Relaxed structures: AgCuAl2Te4

In AgCuAl2Te4, every Te atom was replaced by S or Se. Each began in the structure of AgCuAl2Te4, and the atoms and the lattice relaxed within its symmetry.

AgCuAl2S4 (I-42m), relaxed in LDA (GPAW):
{"group": "I-42m", "cell": {"a": 5.269, "c": 10.839}, "sites": [["Ag", "2a", 0, 0, 0], ["Al", "4d", 0, 0.5, 0.25], ["Cu", "2b", 0, 0, 0.5], ["S", "8i", 0.2338, 0.2338, 0.6314]]}
